Monoclinic AuTlSe2 from first principles

This crystal was built from AuInSe2 (C2) by replacing In by Tl.

Method
PBEsol: plane-wave DFT (Quantum ESPRESSO), gave the structure

Computing times, on virtual CPUs of a shared Intel Xeon server
Method | k-points | One run
PBEsol (Quantum ESPRESSO) | 7×7×5 | 2.1 min on 2 CPUs
One run is the wall time to compute the 4-atom cell from scratch, at fixed geometry with those k-points, plus any analysis of its bands, orbitals and charges, which differs between methods.

A machine-learned potential finds that this structure, once disturbed, distorts and gains at least 41 meV per atom.

Properties
Formation energy (eV/atom): PBEsol gives −0.053
Volume per atom (Å³): PBEsol gives 27.14
Bulk modulus (GPa): PBEsol gives 20
Shear modulus (GPa): PBEsol gives 11
Debye temperature from elasticity (K): PBEsol gives 123
Highest TO phonon at Γ (cm⁻¹): PBEsol gives 193

It has no band gap in PBEsol. N12 in the program VASP has no result, as it relaxes the parent to another structure. Local-orbital LDA in the program SIESTA has no result, as it relaxes the parent to another structure.

Stability
At 0 K, PBEsol finds no imaginary vibration at the zone centre.

Structure
The crystal is monoclinic (C2). Its primitive cell in fractional coordinates:
a, b, c = 4.331, 4.331, 5.789 Å; α, β, γ = 91.17°, 91.17°, 90.32°
Se 0.798 0.5941 0.2241
Se 0.4059 0.202 0.7759
Tl 0.2955 0.7045 0.5
Au 0.9599 0.0401 0

Tl has 4 Se at 2.69 to 2.76 Å; Au has 4 Se at 2.46 to 2.80 Å.